Relaxed structures: Rb3TlCl4

Biaxial strain was applied to Rb3TlCl4 in the (100) plane. Positive strain is tensile. The atoms and the rest of the lattice relaxed, so that the only stress is the imposed one.

Rb3TlCl4 (I4/mmm), relaxed in PBEsol (our DFT code):
{"group": "I4/mmm", "cell": {"a": 6.48, "c": 12.966}, "sites": [["Cl", "4c", 0, 0.5, 0], ["Cl", "4e", 0, 0, 0.2547], ["Rb", "2a", 0, 0, 0], ["Rb", "4d", 0, 0.5, 0.25], ["Tl", "2b", 0, 0, 0.5]]}

Rb3TlCl4 (I4/mmm), relaxed in r2SCAN+SOC (our DFT code):
{"group": "I4/mmm", "cell": {"a": 6.558, "c": 13.116}, "sites": [["Cl", "4c", 0, 0.5, 0], ["Cl", "4e", 0, 0, 0.2539], ["Rb", "2a", 0, 0, 0], ["Rb", "4d", 0, 0.5, 0.25], ["Tl", "2b", 0, 0, 0.5]]}

Rb3TlCl4 (I4/mmm), relaxed in rev-vdW-DF2 (CP2K):
{"group": "I4/mmm", "cell": {"a": 6.563, "c": 13.125}, "sites": [["Cl", "4c", 0, 0.5, 0], ["Cl", "4e", 0, 0, 0.2528], ["Rb", "2a", 0, 0, 0], ["Rb", "4d", 0, 0.5, 0.25], ["Tl", "2b", 0, 0, 0.5]]}

Rb3TlCl4 (I4/mmm), -3% biaxial strain in the (100) plane, relaxed in r2SCAN (our DFT code):
{"group": "Immm", "cell": {"a": 6.366, "b": 6.619, "c": 12.731}, "sites": [["Cl", "2b", 0, 0.5, 0.5], ["Cl", "2d", 0, 0.5, 0], ["Cl", "4i", 0, 0, 0.2529], ["Rb", "2a", 0, 0, 0], ["Rb", "4j", 0, 0.5, 0.2501], ["Tl", "2c", 0, 0, 0.5]]}

Rb3TlCl4 (I4/mmm), -3% biaxial strain in the (100) plane, relaxed in PBEsol (our DFT code):
{"group": "Immm", "cell": {"a": 6.285, "b": 6.54, "c": 12.576}, "sites": [["Cl", "2b", 0, 0.5, 0.5], ["Cl", "2d", 0, 0.5, 0], ["Cl", "4i", 0, 0, 0.2537], ["Rb", "2a", 0, 0, 0], ["Rb", "4j", 0, 0.5, 0.2501], ["Tl", "2c", 0, 0, 0.5]]}

Rb3TlCl4 (I4/mmm), -3% biaxial strain in the (100) plane, relaxed in r2SCAN+SOC (our DFT code):
{"group": "Immm", "cell": {"a": 6.361, "b": 6.614, "c": 12.722}, "sites": [["Cl", "2b", 0, 0.5, 0.5], ["Cl", "2d", 0, 0.5, 0], ["Cl", "4i", 0, 0, 0.2532], ["Rb", "2a", 0, 0, 0], ["Rb", "4j", 0, 0.5, 0.2501], ["Tl", "2c", 0, 0, 0.5]]}

Rb3TlCl4 (I4/mmm), -3% biaxial strain in the (100) plane, relaxed in rev-vdW-DF2 (CP2K):
{"group": "Immm", "cell": {"a": 6.366, "b": 6.608, "c": 12.732}, "sites": [["Cl", "2b", 0, 0.5, 0.5], ["Cl", "2d", 0, 0.5, 0], ["Cl", "4i", 0, 0, 0.2524], ["Rb", "2a", 0, 0, 0], ["Rb", "4j", 0, 0.5, 0.25], ["Tl", "2c", 0, 0, 0.5]]}

Rb3TlCl4 (I4/mmm), -1.5% biaxial strain in the (100) plane, relaxed in r2SCAN (our DFT code):
{"group": "Immm", "cell": {"a": 6.464, "b": 6.59, "c": 12.928}, "sites": [["Cl", "2b", 0, 0.5, 0.5], ["Cl", "2d", 0, 0.5, 0], ["Cl", "4i", 0, 0, 0.2532], ["Rb", "2a", 0, 0, 0], ["Rb", "4j", 0, 0.5, 0.25], ["Tl", "2c", 0, 0, 0.5]]}

Rb3TlCl4 (I4/mmm), -1.5% biaxial strain in the (100) plane, relaxed in PBEsol (our DFT code):
{"group": "Immm", "cell": {"a": 6.382, "b": 6.509, "c": 12.771}, "sites": [["Cl", "2b", 0, 0.5, 0.5], ["Cl", "2d", 0, 0.5, 0], ["Cl", "4i", 0, 0, 0.2542], ["Rb", "2a", 0, 0, 0], ["Rb", "4j", 0, 0.5, 0.25], ["Tl", "2c", 0, 0, 0.5]]}

Rb3TlCl4 (I4/mmm), -1.5% biaxial strain in the (100) plane, relaxed in r2SCAN+SOC (our DFT code):
{"group": "Immm", "cell": {"a": 6.46, "b": 6.586, "c": 12.919}, "sites": [["Cl", "2b", 0, 0.5, 0.5], ["Cl", "2d", 0, 0.5, 0], ["Cl", "4i", 0, 0, 0.2535], ["Rb", "2a", 0, 0, 0], ["Rb", "4j", 0, 0.5, 0.25], ["Tl", "2c", 0, 0, 0.5]]}

Rb3TlCl4 (I4/mmm), -1.5% biaxial strain in the (100) plane, relaxed in rev-vdW-DF2 (CP2K):
{"group": "Immm", "cell": {"a": 6.464, "b": 6.585, "c": 12.929}, "sites": [["Cl", "2b", 0, 0.5, 0.5], ["Cl", "2d", 0, 0.5, 0], ["Cl", "4i", 0, 0, 0.2526], ["Rb", "2a", 0, 0, 0], ["Rb", "4j", 0, 0.5, 0.25], ["Tl", "2c", 0, 0, 0.5]]}

Rb3TlCl4 (I4/mmm), +1.5% biaxial strain in the (100) plane, relaxed in r2SCAN (our DFT code):
{"group": "Immm", "cell": {"a": 6.536, "b": 6.661, "c": 13.322}, "sites": [["Cl", "2b", 0, 0.5, 0.5], ["Cl", "2d", 0, 0.5, 0], ["Cl", "4i", 0, 0, 0.254], ["Rb", "2a", 0, 0, 0], ["Rb", "4j", 0, 0.5, 0.2501], ["Tl", "2c", 0, 0, 0.5]]}

Rb3TlCl4 (I4/mmm), +1.5% biaxial strain in the (100) plane, relaxed in PBEsol (our DFT code):
{"group": "Immm", "cell": {"a": 6.451, "b": 6.577, "c": 13.16}, "sites": [["Cl", "2b", 0, 0.5, 0.5], ["Cl", "2d", 0, 0.5, 0], ["Cl", "4i", 0, 0, 0.2554], ["Rb", "2a", 0, 0, 0], ["Rb", "4j", 0, 0.5, 0.2501], ["Tl", "2c", 0, 0, 0.5]]}

Rb3TlCl4 (I4/mmm), +1.5% biaxial strain in the (100) plane, relaxed in r2SCAN+SOC (our DFT code):
{"group": "Immm", "cell": {"a": 6.531, "b": 6.656, "c": 13.312}, "sites": [["Cl", "2b", 0, 0.5, 0.5], ["Cl", "2d", 0, 0.5, 0], ["Cl", "4i", 0, 0, 0.2543], ["Rb", "2a", 0, 0, 0], ["Rb", "4j", 0, 0.5, 0.2501], ["Tl", "2c", 0, 0, 0.5]]}

Rb3TlCl4 (I4/mmm), +1.5% biaxial strain in the (100) plane, relaxed in rev-vdW-DF2 (CP2K):
{"group": "Immm", "cell": {"a": 6.542, "b": 6.661, "c": 13.322}, "sites": [["Cl", "2b", 0, 0.5, 0.5], ["Cl", "2d", 0, 0.5, 0], ["Cl", "4i", 0, 0, 0.2528], ["Rb", "2a", 0, 0, 0], ["Rb", "4j", 0, 0.5, 0.2505], ["Tl", "2c", 0, 0, 0.5]]}

Rb3TlCl4 (I4/mmm), +3% biaxial strain in the (100) plane, relaxed in r2SCAN (our DFT code):
{"group": "Immm", "cell": {"a": 6.511, "b": 6.759, "c": 13.519}, "sites": [["Cl", "2b", 0, 0.5, 0.5], ["Cl", "2d", 0, 0.5, 0], ["Cl", "4i", 0, 0, 0.2545], ["Rb", "2a", 0, 0, 0], ["Rb", "4j", 0, 0.5, 0.2501], ["Tl", "2c", 0, 0, 0.5]]}

Rb3TlCl4 (I4/mmm), +3% biaxial strain in the (100) plane, relaxed in PBEsol (our DFT code):
{"group": "Immm", "cell": {"a": 6.424, "b": 6.674, "c": 13.354}, "sites": [["Cl", "2b", 0, 0.5, 0.5], ["Cl", "2d", 0, 0.5, 0], ["Cl", "4i", 0, 0, 0.2562], ["Rb", "2a", 0, 0, 0], ["Rb", "4j", 0, 0.5, 0.2502], ["Tl", "2c", 0, 0, 0.5]]}

Rb3TlCl4 (I4/mmm), +3% biaxial strain in the (100) plane, relaxed in r2SCAN+SOC (our DFT code):
{"group": "Immm", "cell": {"a": 6.506, "b": 6.755, "c": 13.509}, "sites": [["Cl", "2b", 0, 0.5, 0.5], ["Cl", "2d", 0, 0.5, 0], ["Cl", "4i", 0, 0, 0.2549], ["Rb", "2a", 0, 0, 0], ["Rb", "4j", 0, 0.5, 0.2501], ["Tl", "2c", 0, 0, 0.5]]}

Rb3TlCl4 (I4/mmm), +3% biaxial strain in the (100) plane, relaxed in rev-vdW-DF2 (CP2K):
{"group": "Immm", "cell": {"a": 6.52, "b": 6.76, "c": 13.519}, "sites": [["Cl", "2b", 0, 0.5, 0.5], ["Cl", "2d", 0, 0.5, 0], ["Cl", "4i", 0, 0, 0.2532], ["Rb", "2a", 0, 0, 0], ["Rb", "4j", 0, 0.5, 0.2501], ["Tl", "2c", 0, 0, 0.5]]}

Rb3TlCl4 (I4/mmm), +3% biaxial strain in the (100) plane, other dimensions held, relaxed in r2SCAN (our DFT code):
{"group": "Immm", "cell": {"a": 6.563, "b": 6.759, "c": 13.519}, "sites": [["Cl", "2b", 0, 0.5, 0.5], ["Cl", "2d", 0, 0.5, 0], ["Cl", "4i", 0, 0, 0.2546], ["Rb", "2a", 0, 0, 0], ["Rb", "4j", 0, 0.5, 0.2501], ["Tl", "2c", 0, 0, 0.5]]}

Rb3TlCl4 (I4/mmm), +3% biaxial strain in the (100) plane, other dimensions held, relaxed in PBEsol (our DFT code):
{"group": "Immm", "cell": {"a": 6.48, "b": 6.674, "c": 13.354}, "sites": [["Cl", "2b", 0, 0.5, 0.5], ["Cl", "2d", 0, 0.5, 0], ["Cl", "4i", 0, 0, 0.2563], ["Rb", "2a", 0, 0, 0], ["Rb", "4j", 0, 0.5, 0.2501], ["Tl", "2c", 0, 0, 0.5]]}

Rb3TlCl4 (I4/mmm), +3% biaxial strain in the (100) plane, other dimensions held, relaxed in r2SCAN+SOC (our DFT code):
{"group": "Immm", "cell": {"a": 6.558, "b": 6.755, "c": 13.509}, "sites": [["Cl", "2b", 0, 0.5, 0.5], ["Cl", "2d", 0, 0.5, 0], ["Cl", "4i", 0, 0, 0.255], ["Rb", "2a", 0, 0, 0], ["Rb", "4j", 0, 0.5, 0.2501], ["Tl", "2c", 0, 0, 0.5]]}

Rb3TlCl4 (I4/mmm), +3% biaxial strain in the (100) plane, other dimensions held, relaxed in rev-vdW-DF2 (CP2K):
{"group": "Immm", "cell": {"a": 6.563, "b": 6.76, "c": 13.519}, "sites": [["Cl", "2b", 0, 0.5, 0.5], ["Cl", "2d", 0, 0.5, 0], ["Cl", "4i", 0, 0, 0.2532], ["Rb", "2a", 0, 0, 0], ["Rb", "4j", 0, 0.5, 0.2501], ["Tl", "2c", 0, 0, 0.5]]}
